Computed properties of AlInCr2O8 (P-3m1)

AlInCr2O8 was derived from ScInW2O8 (P-3m1) by replacing W by Cr, then replacing Sc by Al.

Method
We optimised the atoms and lattice with plane-wave PBEsol in VASP, keeping the symmetry. We then ran the hybrid HSE06 (VASP) and LDA+U (GPAW; U = 3.7 eV on Cr 3d) on the result. For comparison we relaxed it with the machine-learned potential SevenNet-l3i5.

Computing times, on virtual CPUs of a shared Intel Xeon server
Method | k-points | One run
PBEsol (VASP) | 5×5×4 | not given
LDA+U (GPAW) | 5×5×4 | 3.1 min on 2 CPUs
r2SCAN (VASP) | 5×5×4 | not given
MS-PBEl (VASP) | 5×5×4 | not given
DSH (VASP) | 3×3×2 | not given
HSE06 (VASP) | 3×3×3 | not given
SevenNet-l3i5 | n/a | under 1 s on 1 CPU
One run is the wall time to compute the 12-atom cell from scratch, at fixed geometry with those k-points, plus any analysis of its bands, orbitals and charges, which differs between methods. One run of DSH (VASP) leaves out the run for its permittivity. Semilocal runs correct the energies, forces and stresses of HSE06 (VASP) for a coarse k-mesh, and a single run's time leaves them out.

A machine-learned potential finds that this structure, once disturbed, distorts and gains at least 5 meV per atom. The properties listed below are for a state with no moment on Cr. The HSE06 k-mesh is coarse, which can put its gap about 0.05 eV off.

Structure
data_AlInCr2O8
_symmetry_space_group_name_H-M 'P-3m1'
_symmetry_Int_Tables_number 164
_cell_length_a 5.338
_cell_length_b 5.338
_cell_length_c 6.934
_cell_angle_alpha 90
_cell_angle_beta 90
_cell_angle_gamma 120
loop_
_atom_site_label
_atom_site_fract_x
_atom_site_fract_y
_atom_site_fract_z
O1 0.3333 0.6667 0.4681
O2 0.1622 0.3245 0.1634
Al1 0 0 0
In1 0 0 0.5
Cr1 0.3333 0.6667 0.2355

Properties
Property | Method and value
Band gap (eV) | PBEsol gives 1.60, HSE06 gives 2.16, LDA+U gives 1.76
Formation energy (eV/atom) | PBEsol gives −1.965
Volume per atom (Å³) | PBEsol gives 14.26, SevenNet-l3i5 gives 14.99
Bulk modulus (GPa) | PBEsol gives 48
Harmonic-mean hole mass (m_e) | PBEsol gives 1.43, HSE06 gives 1.55
Long-wavelength refractive index | PBEsol gives 2.25

In PBEsol the gap is direct; the valence edge is mainly In s and O p; the conduction edge is mainly Cr d and O p. MS-PBEl in the program VASP disagrees on the harmonic-mean hole mass, giving 3.06 m_e.

Stability
At 0 K, PBEsol finds a vibration that is very soft or unstable.